Magnetic moments of Eu2Ag2Pb (P42/mnm)

The starting structure is that of Tm2Au2Sn (P42/mnm), with Tm replaced by Eu, Au replaced by Ag, and Sn replaced by Pb.

VASP relaxed the atoms and the lattice in PBE+U, with PBE PAW potentials (Ag, Eu, Pb_d), a 520 eV cutoff, Gaussian smearing of 0.1 eV, U = 6 eV on Eu f and 3×3×4 k-points along the computed cell's own vectors. The spins are collinear and spin–orbit coupling is left out, so no moment has an orbital part. An atom's moment is the part within a sphere round it, so the atoms' moments needn't add up to the cell's.

Computing times, on virtual CPUs of a shared server
Method | k-points | Work | Runs | Total CPU time
PBE+U (VASP) | 3×3×4 | 1 cell of 20 atoms, relaxed | 8 | 76 h
A total includes any relaxation, mostly from another method's geometry, and further runs for band edges, spin states, other properties or references, whose cells and meshes can differ.

The PBE+U formation energy is against the pure elements, each relaxed by the same method, and has no fitted corrections. In a test on known compounds, such values lay typically 0.05 eV per atom from measured enthalpies, and over 0.18 in one case of ten. It doesn't show whether the crystal is stable against other compounds.

The crystal is tetragonal (P42/mnm). Its 20-atom cell in POSCAR format:
Eu2Ag2Pb
1.0
8.3519 0 0
0 8.3519 0
0 0 8.3756
Ag Eu Pb
8 8 4
Direct
0.882 0.118 0.2488
0.118 0.882 0.2488
0.382 0.382 0.7488
0.618 0.618 0.7488
0.118 0.882 0.7512
0.882 0.118 0.7512
0.618 0.618 0.2512
0.382 0.382 0.2512
0.6804 0.3196 0.5
0.3196 0.6804 0.5
0.1804 0.1804 0
0.8196 0.8196 0
0.8205 0.8205 0.5
0.1795 0.1795 0.5
0.3205 0.6795 0
0.6795 0.3205 0
0.5 0 0.25
0 0.5 0.75
0.5 0 0.75
0 0.5 0.25

Spin moments in μB, in the same order of atoms:
PBE+U: 0.02 0.02 0.02 0.02 0.02 0.02 0.02 0.02 6.76 6.76 6.76 6.76 6.76 6.76 6.76 6.76 0.00 0.00 0.00 0.00

Net spin moment of the 20-atom cell: PBE+U gives 58.04 μB
Formation energy: PBE+U gives −0.359 eV/atom
Volume: PBE+U gives 29.21 Å³ per atom

In PBE+U the state given has parallel spins, and no gap or one of under 0.1 eV. Its spins started with sizes of 7 μB on Eu. The crystal was relaxed from a start with parallel spins. No other order was tried, so the true one is left open. The relaxation kept the symmetry of the atoms and their starting spins. Any distortions of under 0.02 Å were then averaged out.